Relaxed structures: URuGa

A uniaxial stress strained URuGa along [0001]. Positive strain is tensile. Indices refer to the conventional cell of the ordered crystal (P-62m). The atoms and the rest of the lattice relaxed, so that the only stress is the imposed one.

URuGa (P-62m), +0.75% uniaxial strain along [0001], spin-polarized, relaxed in PBEsol:
{"group": "P-62m", "cell": {"a": 6.661, "c": 4.094}, "sites": [["Ga", "3f", 0, 0.7642, 0], ["Ru", "1b", 0, 0, 0.5], ["Ru", "2c", "1/3", "2/3", 0], ["U", "3g", 0, 0.4247, 0.5]]}

URuGa (P-62m), +1.5% uniaxial strain along [0001], spin-polarized, relaxed in PBEsol:
{"group": "P-62m", "cell": {"a": 6.638, "c": 4.124}, "sites": [["Ga", "3f", 0, 0.7646, 0], ["Ru", "1b", 0, 0, 0.5], ["Ru", "2c", "1/3", "2/3", 0], ["U", "3g", 0, 0.4254, 0.5]]}

URuGa (P-62m), +2.25% uniaxial strain along [0001], spin-polarized, relaxed in PBEsol:
{"group": "P-62m", "cell": {"a": 6.615, "c": 4.155}, "sites": [["Ga", "3f", 0, 0.7651, 0], ["Ru", "1b", 0, 0, 0.5], ["Ru", "2c", "1/3", "2/3", 0], ["U", "3g", 0, 0.4261, 0.5]]}

URuGa (P-62m), +2.25% uniaxial strain along [0001], other dimensions held, spin-polarized, relaxed in PBEsol:
{"group": "P-62m", "cell": {"a": 6.685, "c": 4.155}, "sites": [["Ga", "3f", 0, 0.7644, 0], ["Ru", "1b", 0, 0, 0.5], ["Ru", "2c", "1/3", "2/3", 0], ["U", "3g", 0, 0.4246, 0.5]]}
